Orthorhombic VReIrPt from first principles

The starting structure is that of MoIr (Pmma), with half of the Ir replaced by Pt and Mo replaced by equal parts of V and Re in one ordered arrangement.

The geometry is from PBE (VASP, 500 eV cutoff) under symmetry constraints. Single-point runs followed with LAK (VASP). Values from the machine-learned potential PET-MAD-S 1.6 follow a separate relaxation.

Computing times, on virtual CPUs of a shared server
Method | k-points | One run
PBE (VASP) | 13×8×7 | 4.1 min on 1 CPU
LAK (VASP) | 13×8×7 | 15 min on 1 CPU
PET-MAD-S 1.6 | n/a | under 1 s on 1 CPU
One run is the wall time to compute the 4-atom cell from scratch, at fixed geometry with those k-points, plus any analysis of its bands, orbitals and charges, which differs between methods.

The density of states is a broadened average over interpolated bands, and can be 20% or more from the value at the Fermi level itself. The Fermi velocity is from interpolated bands, which at times puts it 10 to 20% too low.

The crystal is orthorhombic (Pmm2). Its primitive cell in extended XYZ format, in Å:
4
Lattice="-2.7249 0 0 0 -4.3963 0 0 0 4.8124" pbc="T T T"
V 0 0 0.78
Re 0 -2.198 4.01
Ir -1.362 0 3.257
Pt -1.362 -2.198 1.577

Formation energy (eV/atom): PBE gives −0.408, PET-MAD-S 1.6 gives −0.408
Volume per atom (Å³): PBE gives 14.41, PET-MAD-S 1.6 gives 14.14
Bulk modulus (GPa): PET-MAD-S 1.6 gives 257
Density of states at E_F (states/eV per atom): PBE gives 0.57, LAK gives 0.52
Mean Fermi velocity (10⁵ m/s): PBE gives 4.3, LAK gives 4.7

It has no band gap in PBE, and the states at the Fermi level are mainly V d and Re d.

At 0 K, PET-MAD-S 1.6 finds no imaginary vibration in a supercell of 64 atoms.